Relaxed structures: Cd2GeSe4

The crystal structure of Cd2GeSe4 was changed from Aem2 to I-4 or I-42m. The composition was held, and the atoms and the lattice relaxed within each structure's symmetry.

Cd2GeSe4 (Aem2), relaxed in PBEsol (GPAW):
{"group": "Aem2", "cell": {"a": 8.018, "b": 7.931, "c": 11.398}, "sites": [["Cd", "4a", 0, 0, 0.4896], ["Cd", "4c", 0.249, 0.25, 0.7525], ["Ge", "4b", 0.5, 0, 0.0126], ["Se", "4c", 0.0412, 0.25, 0.3461], ["Se", "4c", 0.4683, 0.25, 0.3807], ["Se", "8d", 0.2644, 0.0355, 0.1342]]}

Cd2GeSe4 (I-4), relaxed in r2SCAN (VASP):
{"group": "I-4", "cell": {"a": 5.754, "c": 11.498}, "sites": [["Cd", "2a", 0, 0, 0], ["Cd", "2d", 0, 0.5, 0.75], ["Ge", "2b", 0, 0, 0.5], ["Se", "8g", 0.198, 0.2549, 0.3708]]}

Cd2GeSe4 (I-4), relaxed in PBEsol (GPAW):
{"group": "I-4", "cell": {"a": 5.677, "c": 11.248}, "sites": [["Cd", "2a", 0, 0, 0], ["Cd", "2d", 0, 0.5, 0.75], ["Ge", "2b", 0, 0, 0.5], ["Se", "8g", 0.195, 0.263, 0.3667]]}

Cd2GeSe4 (I-42m), relaxed in PBEsol (GPAW):
{"group": "I-42m", "cell": {"a": 6.037, "c": 10.563}, "sites": [["Cd", "4d", 0, 0.5, 0.25], ["Ge", "2a", 0, 0, 0], ["Se", "8i", 0.2468, 0.2468, 0.8958]]}
